Relaxed structures: CdZnTe2

In CdZnTe2, every Cd atom was replaced by Mg or Hg. Each began in the structure of CdZnTe2, and the atoms and the lattice relaxed within its symmetry.

HgZnTe2 (P-4m2), held on the lattice of CdZnTe2, relaxed in PBE (VASP):
{"group": "P-4m2", "cell": {"a": 4.511, "c": 6.44}, "sites": [["Hg", "1b", 0.5, 0.5, 0], ["Te", "2g", 0, 0.5, 0.2717], ["Zn", "1d", 0, 0, 0.5]]}
